Relaxed structures: Cu3Al

In Cu3Al, one Cu atom in 24 (next to 8 Cu) was replaced by Zr or Rh. All runs used one cell of 32 atoms, in which the atoms and the lattice relaxed.

Zr substituting for Cu (next to 8 Cu) in Cu3Al (Fm-3m), 1 in 24, relaxed in r2SCAN (VASP):
{"group": "Fm-3m", "cell": {"a": 11.718}, "sites": [["Al", "8c", 0.25, 0.25, 0.25], ["Al", "24e", 0, 0, 0.2543], ["Cu", "4b", 0, 0, 0.5], ["Cu", "24d", 0, 0.25, 0.25], ["Cu", "32f", 0.1253, 0.1253, 0.3747], ["Cu", "32f", 0.1299, 0.1299, 0.1299], ["Zr", "4a", 0, 0, 0]]}

Zr substituting for Cu (next to 8 Cu) in Cu3Al (Fm-3m), 1 in 24, relaxed in PBEsol (VASP):
{"group": "Fm-3m", "cell": {"a": 11.691}, "sites": [["Al", "8c", 0.25, 0.25, 0.25], ["Al", "24e", 0, 0, 0.2539], ["Cu", "4b", 0, 0, 0.5], ["Cu", "24d", 0, 0.25, 0.25], ["Cu", "32f", 0.1253, 0.1253, 0.3747], ["Cu", "32f", 0.1298, 0.1298, 0.1298], ["Zr", "4a", 0, 0, 0]]}

Rh substituting for Cu (next to 8 Cu) in Cu3Al (Fm-3m), 1 in 24, relaxed in r2SCAN (VASP):
{"group": "Fm-3m", "cell": {"a": 11.589}, "sites": [["Al", "8c", 0.25, 0.25, 0.25], ["Al", "24e", 0, 0, 0.2448], ["Cu", "4b", 0, 0, 0.5], ["Cu", "24d", 0, 0.25, 0.25], ["Cu", "32f", 0.1241, 0.1241, 0.3759], ["Cu", "32f", 0.1287, 0.1287, 0.1287], ["Rh", "4a", 0, 0, 0]]}

Rh substituting for Cu (next to 8 Cu) in Cu3Al (Fm-3m), 1 in 24, relaxed in PBEsol (VASP):
{"group": "Fm-3m", "cell": {"a": 11.567}, "sites": [["Al", "8c", 0.25, 0.25, 0.25], ["Al", "24e", 0, 0, 0.2447], ["Cu", "4b", 0, 0, 0.5], ["Cu", "24d", 0, 0.25, 0.25], ["Cu", "32f", 0.1241, 0.1241, 0.3759], ["Cu", "32f", 0.1287, 0.1287, 0.1287], ["Rh", "4a", 0, 0, 0]]}
